Relaxed structures from a DFT study of In on Ti's site in Pb2ZrTiO6 (R3m)

They can include metastable forms and reference structures, such as a clean host or a free molecule. Learned potentials proposed many of the starting structures, and made any amorphous part.

A periodic cell (1 In, 36 O, 12 Pb, 5 Ti and 6 Zr atoms, charge -1), relaxed in r2SCAN:
60
Lattice="5.7339 -6.621 -4.7477 -2.867 8.2762 -4.7477 5.7339 6.621 4.7477" pbc="T T T"
O 4.256 2.448 -7.725
In 2.871 1.659 -6.283
O 5.779 -1.68 -5.287
O 4.444 0.747 -5.274
O 2.875 3.487 -5.28
O 7.161 5.763 -5.331
O 1.429 5.857 -5.271
O 4.297 5.862 -5.278
Pb 2.891 -1.622 -4.752
Pb 0.036 3.3 -4.754
Pb 5.706 3.3 -4.765
Zr 8.604 4.922 -3.894
Zr 5.747 0.002 -3.844
Zr 2.871 4.977 -3.847
O 8.595 6.672 -2.969
O 7.212 9.076 -2.968
O 4.226 -0.889 -2.85
O 7.275 -0.893 -2.855
O 5.749 1.758 -2.86
O 1.344 4.096 -2.856
O 4.393 4.096 -2.853
O 7.08 4.079 -2.86
O 2.871 6.748 -2.851
O 1.514 9.045 -2.86
O 4.223 9.055 -2.852
Pb 5.754 -3.285 -2.416
Pb 2.868 1.652 -2.424
Pb 8.622 1.664 -2.44
Pb 0.009 6.627 -2.41
Pb 5.733 6.648 -2.409
Ti 2.871 -1.658 -1.491
Ti 8.603 -1.645 -1.495
Ti 0.002 3.312 -1.487
Ti 5.741 3.328 -1.501
Ti 2.869 8.261 -1.495
O 2.869 0.021 -0.606
O 8.595 0.03 -0.592
O 1.452 2.476 -0.598
O 4.304 2.461 -0.597
O 7.166 2.497 -0.574
O 10.021 2.51 -0.572
O 2.858 9.928 -0.581
O 4.309 12.38 -0.583
O 5.694 4.943 -0.54
O 1.472 7.418 -0.539
O 4.26 7.422 -0.535
O 7.02 7.387 -0.524
Pb 5.739 -0.028 -0.028
Pb 2.856 4.998 -0.026
Zr 2.908 1.676 0.858
Zr 8.566 1.681 0.86
Zr 5.729 6.613 0.9
O 2.848 3.405 1.889
O 8.614 3.426 1.881
O 4.201 5.722 1.898
O 7.245 5.728 1.894
O 5.709 8.375 1.895
O 4.389 10.705 1.888
Pb 5.731 3.326 2.319
Pb 5.738 6.63 4.699

A periodic cell (1 In, 36 O, 12 Pb, 5 Ti and 6 Zr atoms, charge +1), relaxed in r2SCAN:
60
Lattice="5.7339 -6.621 -4.7477 -2.867 8.2762 -4.7477 5.7339 6.621 4.7477" pbc="T T T"
O 4.314 2.287 -7.727
In 2.975 1.705 -6.178
O 7.05 5.605 -5.35
O 4.289 0.455 -5.26
O 2.64 3.538 -5.344
O 4.244 5.884 -5.272
O 5.892 -1.717 -5.219
O 1.369 5.939 -5.132
Pb 0.132 3.257 -4.879
Pb 3.052 -1.68 -4.815
Pb 5.851 3.46 -4.796
Zr 8.6 4.983 -3.96
Zr 5.791 0.055 -3.853
Zr 2.865 4.976 -3.865
O 7.33 8.406 -3.181
O 7.985 7.025 -3.113
O 7.299 -0.885 -2.876
O 1.295 4.076 -2.854
O 4.321 -1.024 -2.825
O 5.662 1.735 -2.774
O 4.352 4.082 -2.829
O 7.073 4.095 -2.842
O 2.78 6.722 -2.776
O 4.351 8.933 -2.754
O 1.61 9.144 -2.827
Pb 5.857 -3.128 -2.528
Pb 8.773 1.73 -2.528
Pb 0.121 6.571 -2.467
Pb 3.046 1.723 -2.425
Pb 5.529 6.61 -2.425
Ti 2.941 -1.687 -1.51
Ti 8.608 -1.613 -1.516
Ti 5.778 3.336 -1.479
Ti 0.044 3.354 -1.492
Ti 2.867 8.302 -1.463
O 8.575 0.033 -0.648
O 2.91 0.056 -0.649
O 1.426 2.404 -0.599
O 4.297 2.523 -0.551
O 10.051 2.513 -0.465
O 5.715 4.946 -0.518
O 1.366 7.549 -0.537
O 6.923 7.597 -0.53
O 4.238 12.551 -0.505
Pb 0.325 0.147 -0.402
O 7.148 2.48 -0.417
O 4.133 7.35 -0.434
O 2.897 9.937 -0.41
Pb 2.896 4.982 -0.055
Pb 5.729 -0.055 -0.044
Zr 8.554 1.626 0.788
Zr 2.942 1.666 0.896
Zr 5.781 6.629 0.865
O 2.727 3.376 1.893
O 4.295 5.599 1.928
O 7.264 5.694 1.876
O 5.514 8.38 1.923
O 8.686 3.229 2.058
O 4.259 10.952 2.087
Pb 5.763 3.488 2.222

A periodic cell (1 In, 36 O, 12 Pb, 5 Ti and 6 Zr atoms, atomic moments summing to 0.9 μB), relaxed in r2SCAN:
60
Lattice="5.7339 -6.621 -4.7477 -2.867 8.2762 -4.7477 5.7339 6.621 4.7477" pbc="T T T"
O 4.443 2.081 -7.733
O 1.687 2.782 -7.71
In 2.87 1.663 -6.296
O 4.28 0.47 -5.303
O 3.208 3.469 -5.282
O 7.042 5.565 -5.342
O 1.346 5.679 -5.273
O 6.008 -1.715 -5.247
O 4.242 6.045 -5.234
Pb 2.915 -1.646 -4.817
Pb 5.71 3.357 -4.809
Zr 5.741 0.008 -3.866
Zr 8.585 4.945 -3.888
Zr 2.862 4.964 -3.867
O 8.154 6.699 -2.976
O 4.326 -1.066 -2.866
O 5.505 1.751 -2.853
O 1.444 3.924 -2.859
O 7.188 3.888 -2.852
O 1.666 9.275 -2.862
O 1.615 -0.674 -2.831
O 7.373 -0.712 -2.843
O -1.269 4.344 -2.808
O 4.508 4.301 -2.838
O 2.667 6.753 -2.848
O 4.385 8.854 -2.816
Pb 5.741 -3.278 -2.47
Pb 2.891 1.61 -2.451
Pb 8.611 1.668 -2.462
Pb 0.015 6.585 -2.446
Pb 5.704 6.627 -2.422
Ti 2.87 -1.667 -1.485
Ti 8.591 -1.634 -1.487
Ti 0.014 3.308 -1.476
Ti 5.743 3.319 -1.491
Ti 2.863 8.258 -1.475
O 3.122 0.023 -0.614
O 1.334 2.29 -0.567
O 4.222 2.647 -0.56
O 9.933 2.703 -0.564
O 8.817 0.01 -0.542
O 7.063 2.341 -0.533
O 5.894 4.962 -0.539
O 4.125 7.272 -0.493
O 1.347 7.622 -0.538
O 6.883 7.651 -0.523
O 3.088 9.926 -0.54
O 4.224 12.606 -0.511
Pb 5.747 -0.018 -0.07
Pb 2.859 4.951 -0.053
Pb 5.72 9.9 -0.047
Zr 2.901 1.642 0.862
Zr 8.593 1.686 0.877
Zr 5.737 6.617 0.898
O 2.618 3.365 1.897
O 8.386 3.42 1.92
O 4.322 5.537 1.914
O 5.46 8.395 1.892
Pb 5.703 3.32 2.285
Pb 5.728 6.62 4.628

A periodic cell (1 In, 36 O, 12 Pb, 5 Ti and 6 Zr atoms, charge +1), relaxed in r2SCAN:
60
Lattice="5.7339 -6.621 -4.7477 -2.867 8.2762 -4.7477 5.7339 6.621 4.7477" pbc="T T T"
O 1.761 2.79 -7.75
O 4.448 2.062 -7.734
In 2.846 1.666 -6.305
O 7.043 5.551 -5.377
O 4.227 0.451 -5.315
O 4.215 6.05 -5.28
O 5.918 -1.746 -5.2
O 3.176 3.419 -5.162
O 1.345 5.704 -5.242
Pb 5.662 3.407 -4.883
Pb 2.941 -1.672 -4.839
Zr 5.689 0.032 -3.871
Zr 8.527 4.905 -3.917
Zr 2.815 4.99 -3.881
O 7.312 -0.723 -2.856
O 5.403 1.82 -2.873
O 7.222 3.774 -2.855
O 4.672 4.706 -2.873
O 7.795 6.604 -2.903
O 2.583 6.788 -2.879
O 1.759 9.313 -2.886
O 4.303 -1.058 -2.845
O 1.582 -0.723 -2.804
O 1.462 3.961 -2.771
O -1.317 4.328 -2.817
O 4.664 8.485 -2.847
Pb 5.769 -3.227 -2.514
Pb 2.874 1.612 -2.466
Pb 8.661 1.646 -2.512
Pb -0.043 6.54 -2.516
Pb 5.661 6.59 -2.235
Ti 2.846 -1.682 -1.479
Ti 8.581 -1.627 -1.505
Ti 0.013 3.322 -1.47
Ti 5.804 3.266 -1.492
Ti 2.775 8.21 -1.512
O 3.113 0.023 -0.617
O 8.83 0.017 -0.613
O 4.186 2.701 -0.615
O 9.894 2.658 -0.587
O 5.977 4.993 -0.588
O 4.131 7.15 -0.583
O 6.801 7.647 -0.581
O 3.137 9.897 -0.574
O 1.289 2.258 -0.535
O 7.009 2.318 -0.461
O 1.349 7.623 -0.528
O 4.226 12.621 -0.431
Pb 5.752 -0.084 -0.143
Pb 2.825 4.94 -0.083
Pb 5.671 9.932 -0.078
Zr 2.916 1.63 0.851
Zr 8.656 1.65 0.863
Zr 5.731 6.596 0.94
O 2.617 3.339 1.889
O 4.282 5.525 1.859
O 5.466 8.376 1.883
O 8.375 3.331 1.983
Pb 5.688 3.335 2.25
Pb 5.756 6.684 4.588

A periodic cell (1 In, 36 O, 12 Pb, 5 Ti and 6 Zr atoms, charge +1), relaxed in HSE06:
60
Lattice="5.7339 -6.621 -4.7477 -2.867 8.2762 -4.7477 5.7339 6.621 4.7477" pbc="T T T"
O 4.312 2.317 -7.73
In 2.981 1.705 -6.184
O 7.053 5.639 -5.359
O 4.314 0.48 -5.26
O 2.653 3.526 -5.328
O 4.248 5.88 -5.283
O 5.865 -1.73 -5.231
O 1.361 5.923 -5.164
Pb 3.049 -1.653 -4.772
Pb 0.137 3.249 -4.829
Pb 5.824 3.462 -4.756
Pb 2.859 8.222 -4.746
Zr 8.605 4.954 -3.97
Zr 2.859 4.966 -3.855
Zr 5.79 0.064 -3.838
O 7.343 8.381 -3.172
O 7.993 7.036 -3.103
O 7.287 -0.898 -2.878
O 1.297 4.077 -2.851
O 7.063 4.101 -2.867
O 4.306 -1.003 -2.832
O 5.666 1.745 -2.793
O 4.351 4.087 -2.847
O 2.784 6.722 -2.801
O 4.337 8.942 -2.795
O 1.593 9.116 -2.841
Pb 5.866 -3.132 -2.477
Pb 8.799 1.724 -2.502
Pb 3.046 1.717 -2.402
Pb 0.119 6.57 -2.421
Pb 5.549 6.617 -2.41
Ti 2.941 -1.684 -1.492
Ti 8.607 -1.605 -1.501
Ti 5.773 3.343 -1.473
Ti 0.051 3.351 -1.471
Ti 2.864 8.292 -1.455
O 8.575 0.023 -0.65
O 2.898 0.045 -0.647
O 1.42 2.407 -0.604
O 4.3 2.522 -0.569
O 10.055 2.489 -0.497
O 5.707 4.932 -0.533
O 4.149 7.381 -0.469
O 1.395 7.517 -0.542
O 6.948 7.575 -0.52
O 4.235 12.539 -0.529
Pb 0.318 0.154 -0.369
O 7.146 2.488 -0.444
O 2.881 9.939 -0.446
Pb 2.898 4.979 -0.012
Zr 8.526 1.653 0.779
Zr 2.946 1.665 0.904
Zr 5.787 6.63 0.858
O 2.747 3.381 1.877
O 4.277 5.63 1.909
O 7.249 5.69 1.87
O 5.534 8.372 1.909
O 8.678 3.247 2.016
O 4.262 10.927 2.042
Pb 5.761 3.498 2.247

A periodic cell (1 In, 36 O, 12 Pb, 5 Ti and 6 Zr atoms, net moment 1 μB), relaxed in HSE06:
60
Lattice="5.7339 -6.621 -4.7477 -2.867 8.2762 -4.7477 5.7339 6.621 4.7477" pbc="T T T"
O 4.408 2.172 -7.74
O 1.661 2.722 -7.732
In 2.869 1.67 -6.289
O 7.086 5.628 -5.371
O 5.897 -1.72 -5.252
O 4.326 0.538 -5.296
O 1.378 5.765 -5.275
O 4.271 5.992 -5.271
O 3.091 3.481 -5.24
Pb 2.941 -1.629 -4.757
Pb 5.679 3.38 -4.783
Pb 2.905 8.228 -4.776
Zr 8.569 4.913 -3.9
Zr 5.734 0.021 -3.846
Zr 2.846 4.986 -3.846
O 8.111 6.655 -2.954
O 4.291 -0.996 -2.863
O 7.335 -0.769 -2.86
O 5.534 1.782 -2.87
O 7.178 3.887 -2.878
O 4.542 4.388 -2.861
O 2.701 6.766 -2.866
O 1.669 9.223 -2.891
O 1.579 -0.749 -2.849
O 1.414 3.999 -2.837
O -1.311 4.257 -2.849
O 4.446 8.776 -2.848
Pb 5.749 -3.267 -2.415
Pb 2.889 1.602 -2.411
Pb 8.642 1.678 -2.435
Pb 0.008 6.582 -2.416
Pb 5.707 6.627 -2.297
Ti 2.865 -1.672 -1.47
Ti 8.588 -1.628 -1.481
Ti 0.022 3.321 -1.46
Ti 5.77 3.302 -1.493
Ti 2.836 8.237 -1.483
O 3.034 0.026 -0.629
O 8.763 0.017 -0.59
O 1.359 2.347 -0.577
O 4.248 2.616 -0.608
O 9.961 2.624 -0.59
O 5.864 4.981 -0.59
O 4.172 7.283 -0.554
O 1.398 7.549 -0.551
O 6.876 7.564 -0.564
O 3.033 9.916 -0.588
O 7.083 2.395 -0.538
O 4.253 12.553 -0.519
Pb 2.846 4.958 -0.006
Pb 5.715 9.924 0.009
Zr 2.915 1.648 0.857
Zr 8.62 1.69 0.869
Zr 5.732 6.609 0.931
O 2.706 3.368 1.875
O 8.468 3.406 1.919
O 4.281 5.582 1.878
O 5.54 8.383 1.876
Pb 5.677 3.336 2.32
Pb 5.734 6.641 4.675

A periodic cell (1 In, 36 O, 12 Pb, 5 Ti and 6 Zr atoms, charge -1), relaxed in HSE06:
60
Lattice="5.7339 -6.621 -4.7477 -2.867 8.2762 -4.7477 5.7339 6.621 4.7477" pbc="T T T"
O 4.257 2.446 -7.735
In 2.87 1.66 -6.283
O 5.777 -1.692 -5.301
O 4.456 0.737 -5.282
O 2.875 3.501 -5.287
O 7.156 5.773 -5.345
O 1.421 5.861 -5.286
O 4.305 5.867 -5.294
Pb 2.891 -1.622 -4.713
Pb 0.032 3.303 -4.717
Pb 5.711 3.303 -4.725
Pb 2.872 8.25 -4.739
Zr 8.603 4.921 -3.891
Zr 5.747 0.003 -3.839
Zr 2.872 4.976 -3.84
O 8.593 6.667 -2.977
O 7.207 9.072 -2.978
O 4.224 -0.886 -2.863
O 7.277 -0.892 -2.869
O 5.748 1.755 -2.871
O 1.345 4.091 -2.869
O 4.39 4.091 -2.865
O 7.08 4.078 -2.874
O 2.869 6.751 -2.866
O 1.514 9.049 -2.878
O 4.223 9.056 -2.872
Pb 5.759 -3.278 -2.382
Pb 2.871 1.655 -2.395
Pb 8.623 1.666 -2.42
Pb 0.014 6.629 -2.382
Pb 5.733 6.647 -2.385
Ti 2.874 -1.657 -1.475
Ti 8.604 -1.641 -1.482
Ti 0.004 3.315 -1.474
Ti 5.742 3.328 -1.486
Ti 2.87 8.261 -1.483
O 2.868 0.013 -0.617
O 8.598 0.024 -0.606
O 1.443 2.477 -0.61
O 4.306 2.466 -0.607
O 7.161 2.5 -0.586
O 10.027 2.509 -0.59
O 5.693 4.93 -0.553
O 1.478 7.422 -0.556
O 4.252 7.426 -0.552
O 2.859 9.922 -0.595
O 4.312 12.388 -0.595
O 7.008 7.374 -0.533
Pb 0.004 0.008 -0.022
Pb 2.857 4.998 0.01
Zr 2.908 1.678 0.862
Zr 8.567 1.684 0.863
Zr 5.73 6.614 0.904
O 2.848 3.401 1.877
O 8.611 3.422 1.872
O 4.201 5.718 1.881
O 7.242 5.727 1.882
O 5.707 8.372 1.88
O 4.386 10.704 1.872
Pb 5.735 3.332 2.344

A periodic cell (1 In, 36 O, 12 Pb, 5 Ti and 6 Zr atoms, charge +1), relaxed in HSE06:
60
Lattice="5.7339 -6.621 -4.7477 -2.867 8.2762 -4.7477 5.7339 6.621 4.7477" pbc="T T T"
O 1.759 2.77 -7.756
O 4.443 2.09 -7.734
In 2.839 1.67 -6.299
O 7.05 5.572 -5.397
O 4.247 0.472 -5.319
O 1.357 5.739 -5.257
O 4.223 6.038 -5.321
O 5.877 -1.752 -5.218
O 3.155 3.426 -5.147
Pb 5.651 3.42 -4.85
Pb 2.951 -1.669 -4.793
Zr 5.691 0.037 -3.857
Zr 8.509 4.897 -3.91
Zr 2.803 5.004 -3.877
O 4.295 -1.034 -2.855
O 7.299 -0.746 -2.879
O 5.417 1.824 -2.882
O 7.204 3.775 -2.873
O 4.665 4.766 -2.894
O 7.779 6.577 -2.91
O 2.577 6.801 -2.891
O 4.7 8.464 -2.871
O 1.748 9.296 -2.897
O 1.446 3.988 -2.78
O -1.342 4.304 -2.833
Pb 5.777 -3.2 -2.486
Pb 8.68 1.649 -2.49
Pb -0.047 6.532 -2.49
Pb 2.88 1.601 -2.432
Pb 5.671 6.599 -2.225
Ti 2.839 -1.686 -1.461
Ti 8.583 -1.619 -1.502
Ti 0.02 3.324 -1.456
Ti 5.82 3.26 -1.472
Ti 2.767 8.199 -1.495
O 3.075 0.014 -0.621
O 8.81 0.012 -0.638
O 9.922 2.62 -0.591
O 4.206 2.681 -0.636
O 5.952 4.985 -0.603
O 4.132 7.165 -0.601
O 6.804 7.617 -0.587
O 3.104 9.89 -0.59
O 1.302 2.285 -0.548
O 7.022 2.341 -0.473
O 1.362 7.598 -0.541
O 4.241 12.599 -0.448
Pb 5.752 -0.094 -0.107
Pb 0.034 0.078 -0.132
Pb 2.831 4.944 -0.041
Pb 5.655 9.925 -0.032
Zr 2.926 1.63 0.855
Zr 8.671 1.645 0.871
Zr 5.735 6.593 0.938
O 4.271 5.548 1.844
O 2.651 3.335 1.867
O 7.303 5.864 1.928
O 5.491 8.373 1.871
O 8.411 3.32 1.972
Pb 5.676 3.335 2.28

A periodic cell (1 In, 36 O, 12 Pb, 5 Ti and 6 Zr atoms, charge +1), relaxed in DD-RSH-CAM:
60
Lattice="5.7339 -6.621 -4.7477 -2.867 8.2762 -4.7477 5.7339 6.621 4.7477" pbc="T T T"
O 4.286 2.364 -7.735
In 2.981 1.711 -6.16
O 7.071 5.673 -5.368
O 4.359 0.507 -5.263
O 2.665 3.532 -5.295
O 4.264 5.858 -5.282
O 5.827 -1.736 -5.248
O 1.38 5.917 -5.205
Pb 0.146 3.24 -4.793
Pb 3.053 -1.638 -4.742
Pb 5.807 3.474 -4.729
Pb 2.857 8.219 -4.719
Zr 8.605 4.924 -3.98
Zr 5.793 0.065 -3.823
Zr 2.858 4.973 -3.839
O 7.348 8.342 -3.16
O 8.032 7.027 -3.089
O 7.263 -0.933 -2.866
O 7.05 4.117 -2.877
O 4.278 -0.97 -2.837
O 5.683 1.758 -2.816
O 1.292 4.092 -2.847
O 4.358 4.093 -2.847
O 2.797 6.739 -2.814
O 4.316 8.964 -2.824
O 1.575 9.092 -2.844
Pb 8.836 1.711 -2.491
Pb 5.865 -3.119 -2.429
Pb 3.041 1.702 -2.381
Pb 0.126 6.563 -2.376
Pb 5.585 6.634 -2.404
Ti 2.927 -1.681 -1.492
Ti 8.609 -1.603 -1.494
Ti 0.046 3.341 -1.473
Ti 5.76 3.349 -1.484
Ti 2.863 8.285 -1.462
O 2.878 0.028 -0.646
O 8.567 0.02 -0.648
O 1.416 2.413 -0.617
O 4.301 2.502 -0.585
O 7.147 2.501 -0.474
O 10.054 2.46 -0.528
O 5.69 4.928 -0.537
O 4.175 7.409 -0.499
O 1.423 7.471 -0.544
O 6.956 7.539 -0.506
O 2.858 9.935 -0.463
O 4.239 12.51 -0.548
Pb 0.312 0.158 -0.321
Pb 2.894 4.981 0.018
Zr 8.491 1.676 0.756
Zr 2.942 1.667 0.909
Zr 5.779 6.616 0.855
O 2.782 3.39 1.866
O 4.242 5.663 1.904
O 7.233 5.679 1.869
O 5.558 8.374 1.889
O 8.669 3.282 1.96
O 4.27 10.876 1.999
Pb 5.757 3.518 2.27

A periodic cell (1 In, 36 O, 12 Pb, 5 Ti and 6 Zr atoms, net moment 1 μB), relaxed in DD-RSH-CAM:
60
Lattice="5.7339 -6.621 -4.7477 -2.867 8.2762 -4.7477 5.7339 6.621 4.7477" pbc="T T T"
O 4.388 2.209 -7.744
O 1.639 2.687 -7.74
In 2.873 1.674 -6.274
O 7.099 5.651 -5.384
O 5.862 -1.719 -5.271
O 4.353 0.571 -5.296
O 1.391 5.792 -5.289
O 4.281 5.967 -5.288
O 3.05 3.494 -5.248
Pb 5.671 3.387 -4.756
Pb 2.907 8.221 -4.75
Pb 2.952 -1.629 -4.725
Zr 8.566 4.913 -3.897
Zr 5.74 0.024 -3.84
Zr 2.843 4.986 -3.838
O 8.153 6.655 -2.958
O 4.276 -0.963 -2.868
O 7.324 -0.803 -2.87
O 5.574 1.781 -2.873
O 7.153 3.914 -2.893
O 4.516 4.343 -2.875
O 2.723 6.77 -2.875
O 4.418 8.81 -2.864
O 1.649 9.188 -2.895
O 1.386 4.029 -2.848
Pb 5.742 -3.264 -2.377
Pb 2.892 1.603 -2.376
Pb 8.645 1.688 -2.4
Pb 0.016 6.586 -2.373
Pb 5.717 6.628 -2.256
Ti 2.863 -1.67 -1.474
Ti 8.589 -1.626 -1.488
Ti 0.025 3.318 -1.466
Ti 5.768 3.298 -1.504
Ti 2.837 8.238 -1.491
O 2.996 0.024 -0.638
O 8.735 0.016 -0.604
O 1.379 2.377 -0.592
O 7.105 2.425 -0.56
O 4.265 2.586 -0.621
O 9.979 2.593 -0.605
O 5.836 4.984 -0.611
O 4.195 7.305 -0.577
O 1.416 7.513 -0.565
O 6.894 7.532 -0.562
O 2.996 9.915 -0.602
O 4.264 12.519 -0.541
Pb 2.842 4.957 0.017
Pb 5.712 9.931 0.041
Zr 2.915 1.647 0.861
Zr 8.617 1.691 0.873
Zr 5.733 6.607 0.944
O 2.747 3.374 1.862
O 8.512 3.416 1.903
O 4.262 5.609 1.871
O 7.3 5.837 1.89
O 5.581 8.381 1.872
O 4.408 10.835 1.88
Pb 5.67 3.335 2.355
Pb 5.729 6.648 4.713

A periodic cell (1 In, 36 O, 12 Pb, 5 Ti and 6 Zr atoms, charge -1), relaxed in DD-RSH-CAM:
60
Lattice="5.7339 -6.621 -4.7477 -2.867 8.2762 -4.7477 5.7339 6.621 4.7477" pbc="T T T"
O 4.258 2.446 -7.738
In 2.87 1.66 -6.282
O 7.157 5.775 -5.354
O 5.778 -1.695 -5.308
O 4.448 0.741 -5.287
O 2.874 3.492 -5.291
O 1.42 5.861 -5.297
O 4.307 5.867 -5.306
Pb 2.889 -1.623 -4.7
Pb 0.032 3.304 -4.7
Pb 5.711 3.305 -4.708
Pb 2.873 8.251 -4.718
Zr 8.603 4.926 -3.884
Zr 5.738 0.008 -3.84
Zr 2.871 4.965 -3.841
O 8.595 6.669 -2.983
O 7.207 9.072 -2.983
O 4.22 -0.888 -2.871
O 7.277 -0.889 -2.878
O 5.748 1.758 -2.878
O 1.343 4.091 -2.875
O 4.392 4.093 -2.871
O 7.077 4.075 -2.886
O 2.869 6.749 -2.874
O 1.516 9.049 -2.884
O 4.222 9.054 -2.88
Pb 5.76 -3.279 -2.352
Pb 2.869 1.655 -2.374
Pb 8.623 1.666 -2.389
Pb 5.734 6.645 -2.355
Pb 0.011 6.629 -2.35
Ti 2.872 -1.656 -1.478
Ti 8.605 -1.639 -1.489
Ti 0.004 3.314 -1.476
Ti 5.74 3.327 -1.488
Ti 2.87 8.261 -1.487
O 2.868 0.012 -0.622
O 8.6 0.021 -0.612
O 1.443 2.475 -0.619
O 4.305 2.465 -0.615
O 7.16 2.5 -0.592
O 10.028 2.507 -0.597
O 5.694 4.927 -0.563
O 1.479 7.424 -0.565
O 4.253 7.428 -0.564
O 2.861 9.921 -0.598
O 4.312 12.389 -0.603
O 7.017 7.375 -0.539
Pb 0.003 0.009 -0.001
Pb 2.859 4.997 0.03
Zr 2.906 1.678 0.87
Zr 8.569 1.682 0.867
Zr 5.739 6.618 0.903
O 2.851 3.405 1.868
O 8.608 3.425 1.861
O 4.201 5.722 1.872
O 7.245 5.727 1.875
O 5.709 8.375 1.873
O 4.389 10.701 1.86
Pb 5.732 3.331 2.364

A periodic cell (1 In, 36 O, 12 Pb, 5 Ti and 6 Zr atoms, charge +1), relaxed in DD-RSH-CAM:
60
Lattice="5.7339 -6.621 -4.7477 -2.867 8.2762 -4.7477 5.7339 6.621 4.7477" pbc="T T T"
O 1.747 2.742 -7.77
O 4.434 2.127 -7.736
In 2.833 1.681 -6.273
O 7.056 5.587 -5.406
O 4.274 0.502 -5.308
O 1.383 5.782 -5.272
O 4.229 6.031 -5.346
O 5.831 -1.751 -5.244
O 3.126 3.461 -5.137
Pb 2.964 -1.666 -4.75
Pb 5.623 3.446 -4.81
Pb 2.899 8.162 -4.819
Zr 5.702 0.047 -3.851
Zr 8.488 4.897 -3.903
Zr 2.78 5.016 -3.867
O 4.286 -0.997 -2.86
O 7.295 -0.79 -2.901
O 5.452 1.821 -2.88
O 7.172 3.801 -2.876
O 4.652 4.8 -2.924
O 7.778 6.567 -2.904
O 2.589 6.813 -2.892
O 4.717 8.449 -2.899
O 1.734 9.266 -2.893
O 1.397 4.023 -2.799
Pb 8.71 1.656 -2.456
Pb 5.773 -3.178 -2.444
Pb 2.912 1.589 -2.393
Pb -0.054 6.532 -2.437
Pb 5.673 6.594 -2.218
Ti 2.826 -1.692 -1.471
Ti 8.587 -1.612 -1.52
Ti 0.027 3.321 -1.468
Ti 5.838 3.253 -1.467
Ti 2.759 8.188 -1.49
O 8.789 0.008 -0.658
O 3.029 0.012 -0.632
O 1.316 2.312 -0.563
O 4.232 2.641 -0.643
O 9.95 2.575 -0.613
O 5.918 4.98 -0.617
O 4.144 7.188 -0.617
O 1.362 7.561 -0.557
O 6.795 7.576 -0.59
O 3.069 9.881 -0.597
O 7.055 2.361 -0.492
O 4.254 12.555 -0.478
Pb 0.057 0.116 -0.096
Pb 2.843 4.943 -0.023
Pb 5.623 9.913 0.003
Zr 2.937 1.63 0.863
Zr 8.68 1.645 0.869
Zr 5.741 6.578 0.937
O 4.251 5.57 1.833
O 2.697 3.346 1.851
O 8.471 3.341 1.944
O 7.296 5.829 1.913
O 5.516 8.363 1.859
O 4.369 10.881 1.887
Pb 5.652 3.32 2.328

A periodic cell (36 O, 12 Pb, 6 Ti and 6 Zr atoms), relaxed in HSE06:
60
Lattice="5.7339 -6.621 -4.7477 -2.867 8.2762 -4.7477 5.7339 6.621 4.7477" pbc="T T T"
O 4.257 2.379 -7.624
Ti 2.863 1.649 -6.229
O 5.759 -1.664 -5.33
O 4.273 0.791 -5.324
O 2.919 3.301 -5.326
O 1.412 5.758 -5.324
O 4.305 5.808 -5.319
O 7.153 5.758 -5.327
Pb 2.897 -1.641 -4.737
Pb 5.719 3.304 -4.741
Pb 2.9 8.268 -4.736
Zr 5.756 -0.014 -3.863
Zr 2.864 4.955 -3.86
Zr 8.584 4.972 -3.86
O 4.245 -0.914 -2.877
O 7.273 -0.874 -2.873
O 5.669 1.742 -2.883
O 1.366 4.039 -2.871
O 7.108 4.031 -2.876
O 4.404 4.111 -2.873
O 2.862 6.707 -2.879
O 8.568 6.716 -2.874
O 4.262 9.01 -2.872
O 1.564 9.086 -2.876
O 7.287 9.095 -2.877
Pb 5.756 -3.307 -2.4
Pb 2.93 1.632 -2.421
Pb 8.638 1.686 -2.403
Pb -0.025 6.606 -2.408
Pb 5.695 6.636 -2.405
Ti 2.871 -1.67 -1.48
Ti 8.609 -1.656 -1.483
Ti 0.026 3.297 -1.486
Ti 5.75 3.311 -1.479
Ti 2.861 8.277 -1.481
O 2.918 -0.003 -0.584
O 8.642 -0.015 -0.573
O 1.406 2.45 -0.56
O 4.299 2.505 -0.578
O 7.147 2.452 -0.571
O 10.023 2.508 -0.582
O 5.755 4.961 -0.581
O 4.283 7.42 -0.576
O 1.428 7.475 -0.574
O 7.156 7.489 -0.57
O 2.906 9.923 -0.584
O 4.297 12.443 -0.569
Pb 0.011 0.008 0.002
Pb 2.905 4.939 0.014
Pb 5.706 9.925 0.008
Zr 2.881 1.635 0.885
Zr 8.617 1.653 0.885
Zr 5.747 6.616 0.889
O 2.845 3.392 1.869
O 8.567 3.408 1.872
O 4.246 5.7 1.871
O 7.28 5.782 1.872
O 5.667 8.371 1.878
O 4.389 10.743 1.868
Pb 5.725 3.313 2.336

A periodic cell (36 O, 12 Pb, 6 Ti and 6 Zr atoms), relaxed in DD-RSH-CAM:
60
Lattice="5.7339 -6.621 -4.7477 -2.867 8.2762 -4.7477 5.7339 6.621 4.7477" pbc="T T T"
Pb 2.872 1.665 -9.479
O 4.23 2.414 -7.638
Ti 2.86 1.65 -6.236
O 5.733 -1.666 -5.341
O 4.286 0.818 -5.34
O 2.882 3.299 -5.337
O 1.422 5.787 -5.338
O 4.315 5.791 -5.335
O 7.16 5.779 -5.342
Pb 2.893 -1.64 -4.724
Pb 5.714 3.312 -4.726
Pb 2.891 8.268 -4.723
Zr 5.756 -0.007 -3.861
Zr 2.855 4.956 -3.861
Zr 8.584 4.972 -3.864
O 4.228 -0.882 -2.891
O 7.258 -0.898 -2.884
O 5.7 1.748 -2.892
O 1.342 4.071 -2.88
O 4.386 4.092 -2.888
O 7.084 4.064 -2.889
O 2.882 6.71 -2.891
O 8.598 6.719 -2.887
O 4.239 9.034 -2.886
O 1.541 9.058 -2.887
O 7.262 9.062 -2.887
Pb 5.746 -3.306 -2.378
Pb 2.924 1.627 -2.399
Pb 8.645 1.69 -2.386
Pb -0.023 6.617 -2.388
Pb 5.697 6.635 -2.387
Ti 2.865 -1.67 -1.489
Ti 8.602 -1.651 -1.49
Ti 0.023 3.304 -1.493
Ti 5.749 3.31 -1.488
Ti 2.861 8.275 -1.49
O 2.887 -0.005 -0.597
O 8.614 -0.016 -0.587
O 1.416 2.475 -0.581
O 4.311 2.483 -0.594
O 7.156 2.479 -0.587
O 10.036 2.486 -0.595
O 5.726 4.958 -0.594
O 4.29 7.442 -0.591
O 1.44 7.453 -0.589
O 7.169 7.462 -0.584
O 2.876 9.92 -0.598
O 4.31 12.422 -0.584
Pb 2.901 4.944 0.026
Pb 5.703 9.922 0.024
Zr 2.876 1.64 0.883
Zr 8.608 1.655 0.884
Zr 5.745 6.614 0.886
O 2.875 3.395 1.855
O 8.604 3.411 1.861
O 4.226 5.727 1.859
O 7.263 5.752 1.86
O 5.698 8.371 1.861
O 4.367 10.709 1.858
Pb 5.712 3.314 2.354
